Relaxed structures: ErTl3

In ErTl3, every Er atom was replaced by Y or Lu. Each began in the structure of ErTl3, and the atoms and the lattice relaxed within its symmetry.

ErTl3 (Pm-3m), spin-polarized, not the ground state, relaxed in r2SCAN+rVV10 (VASP):
{"group": "Pm-3m", "cell": {"a": 4.715}, "sites": [["Er", "1a", 0, 0, 0], ["Tl", "3c", 0, 0.5, 0.5]]}

YTl3 (Pm-3m), relaxed in r2SCAN+rVV10 (VASP):
{"group": "Pm-3m", "cell": {"a": 4.706}, "sites": [["Tl", "3c", 0, 0.5, 0.5], ["Y", "1a", 0, 0, 0]]}

LuTl3 (Pm-3m), relaxed in r2SCAN+rVV10 (VASP):
{"group": "Pm-3m", "cell": {"a": 4.664}, "sites": [["Lu", "1a", 0, 0, 0], ["Tl", "3c", 0, 0.5, 0.5]]}
